Relaxed structures: FeMoPBi

Shear strain was applied to FeMoPBi between [0001] and [1-100]. The strain is the decrease of the right angle between them, in hundredths of a radian. Only the atoms relaxed in the strained cells.

FeMoPBi (P3m1), +1.12% shear strain between [0001] and [1-100], spin-polarized, relaxed in PBEsol (VASP):
{"group": "Cm", "cell": {"a": 5.725, "b": 3.305, "c": 6.843, "beta": 90.64}, "sites": [["Bi", "2a", 0.1669, 0.5, 0.2682], ["Fe", "2a", 0.4984, 0.5, 0.5537], ["Mo", "2a", 0.0017, 0, 0.949], ["P", "2a", 0.333, 0, 0.7292]]}

FeMoPBi (P3m1), +2.25% shear strain between [0001] and [1-100], spin-polarized, relaxed in PBEsol (VASP):
{"group": "Cm", "cell": {"a": 5.725, "b": 3.305, "c": 6.843, "beta": 91.29}, "sites": [["Bi", "2a", 0.167, 0.5, 0.2682], ["Fe", "2a", 0.4968, 0.5, 0.5538], ["Mo", "2a", 0.0035, 0, 0.9489], ["P", "2a", 0.3327, 0, 0.7291]]}

FeMoPBi (P3m1), +3.38% shear strain between [0001] and [1-100], spin-polarized, relaxed in PBEsol (VASP):
{"group": "Cm", "cell": {"a": 5.725, "b": 3.305, "c": 6.844, "beta": 91.94}, "sites": [["Bi", "2a", 0.1668, 0.5, 0.2683], ["Fe", "2a", 0.4953, 0.5, 0.5541], ["Mo", "2a", 0.0055, 0, 0.9487], ["P", "2a", 0.3325, 0, 0.7289]]}
